PdPt2Si4 (R-3m)

PdPt2Si4 was derived from PdNi2Si4 (R-3m) by replacing Ni by Pt.

We optimised the atoms and lattice with plane-wave r2SCAN in VASP, keeping the symmetry. For comparison we relaxed it with PBEsol (VASP) and the machine-learned potential MACE-MPA-0.

Computing times, on virtual CPUs of a shared AMD EPYC server
Method | k-points | One run
r2SCAN (VASP) | 11×11×11 | not given
r2SCAN (GPAW) | 11×11×11 | 39 min on 8 CPUs
PBEsol (VASP) | 11×11×11 | not given
mBEEF (VASP) | 11×11×11 | not given
LAK (VASP) | 11×11×11 | not given
MACE-MPA-0 | n/a | under 1 s on 1 CPU
One run is the wall time to compute the 7-atom cell from scratch, at fixed geometry with those k-points, plus any analysis of its bands, orbitals and charges, which differs between methods.

The density of states is a broadened average over interpolated bands, and can be 20% or more from the value at the Fermi level itself.

The crystal is trigonal (R-3m). Its primitive cell in JSON:
{"lattice_angstrom": [[1.9285, 3.3403, 0.0], [-1.9285, 3.3403, 0.0], [0.0, -2.2269, 8.6586]], "species": ["Si", "Si", "Si", "Si", "Pt", "Pt", "Pd"], "fractional": [[0.1963, 0.1963, 0.5888], [0.8037, 0.8037, 0.4112], [0.3848, 0.3848, 0.1543], [0.6152, 0.6152, 0.8457], [0.1023, 0.1023, 0.3068], [0.8977, 0.8977, 0.6932], [0.0, 0.0, 0.0]]}

Formation energy (eV/atom): r2SCAN gives −0.477, PBEsol gives −0.544, MACE-MPA-0 gives −0.494
Volume per atom (Å³): r2SCAN gives 15.94, PBEsol gives 15.77, MACE-MPA-0 gives 16.03
Bulk modulus (GPa): MACE-MPA-0 gives 152
Density of states at E_F (states/eV per atom): r2SCAN gives 0.30, PBEsol gives 0.33

It has no band gap in r2SCAN.

At 0 K, MACE-MPA-0 finds no imaginary vibration in a supercell of 28 atoms.